Relaxed structures: CaAgSb

In CaAgSb, every Ca atom was replaced by Sr or Ba. Each began in the structure of CaAgSb, and the atoms and the lattice relaxed within its symmetry.

CaAgSb (P63mc), relaxed in PBEsol+D3(BJ) (GPAW):
{"group": "P6_3mc", "cell": {"a": 4.633, "c": 7.322}, "sites": [["Ag", "2b", "1/3", "2/3", 0.1937], ["Ca", "2a", 0, 0, 0.0009], ["Sb", "2b", "1/3", "2/3", 0.7849]]}

CaAgSb (P63mc), relaxed in mBEEF (VASP):
{"group": "P6_3mc", "cell": {"a": 4.694, "c": 7.998}, "sites": [["Ag", "2b", "1/3", "2/3", 0.2111], ["Ca", "2a", 0, 0, 0.4962], ["Sb", "2b", "1/3", "2/3", 0.7722]]}

SrAgSb (P63/mmc), relaxed in PBEsol (Quantum ESPRESSO):
{"group": "P6_3/mmc", "cell": {"a": 4.729, "c": 8.476}, "sites": [["Ag", "2d", "1/3", "2/3", 0.75], ["Sb", "2c", "1/3", "2/3", 0.25], ["Sr", "2a", 0, 0, 0]]}

SrAgSb (P63/mmc), relaxed in PBEsol+D3(BJ) (GPAW):
{"group": "P6_3/mmc", "cell": {"a": 4.681, "c": 8.155}, "sites": [["Ag", "2d", "1/3", "2/3", 0.75], ["Sb", "2c", "1/3", "2/3", 0.25], ["Sr", "2a", 0, 0, 0]]}

SrAgSb (P63/mmc), relaxed in mBEEF (VASP):
{"group": "P6_3/mmc", "cell": {"a": 4.746, "c": 8.859}, "sites": [["Ag", "2d", "1/3", "2/3", 0.75], ["Sb", "2c", "1/3", "2/3", 0.25], ["Sr", "2a", 0, 0, 0]]}

BaAgSb (P63/mmc), relaxed in PBEsol (Quantum ESPRESSO):
{"group": "P6_3/mmc", "cell": {"a": 4.8, "c": 9.144}, "sites": [["Ag", "2d", "1/3", "2/3", 0.75], ["Ba", "2a", 0, 0, 0], ["Sb", "2c", "1/3", "2/3", 0.25]]}

BaAgSb (P63/mmc), relaxed in PBEsol+D3(BJ) (GPAW):
{"group": "P6_3/mmc", "cell": {"a": 4.749, "c": 8.847}, "sites": [["Ag", "2d", "1/3", "2/3", 0.75], ["Ba", "2a", 0, 0, 0], ["Sb", "2c", "1/3", "2/3", 0.25]]}

BaAgSb (P63/mmc), relaxed in mBEEF (VASP):
{"group": "P6_3/mmc", "cell": {"a": 4.829, "c": 9.481}, "sites": [["Ag", "2d", "1/3", "2/3", 0.75], ["Ba", "2a", 0, 0, 0], ["Sb", "2c", "1/3", "2/3", 0.25]]}

SrAgSb (P63mc), held on the lattice of CaAgSb, relaxed in PBEsol (Quantum ESPRESSO):
{"group": "P6_3mc", "cell": {"a": 4.692, "c": 7.546}, "sites": [["Ag", "2b", "1/3", "2/3", 0.2069], ["Sb", "2b", "1/3", "2/3", 0.7754], ["Sr", "2a", 0, 0, 0.4972]]}

SrAgSb (P63mc), held on the lattice of CaAgSb, relaxed in PBEsol+D3(BJ) (GPAW):
{"group": "P6_3mc", "cell": {"a": 4.633, "c": 7.321}, "sites": [["Ag", "2b", "1/3", "2/3", 0.206], ["Sb", "2b", "1/3", "2/3", 0.776], ["Sr", "2a", 0, 0, 0.4975]]}
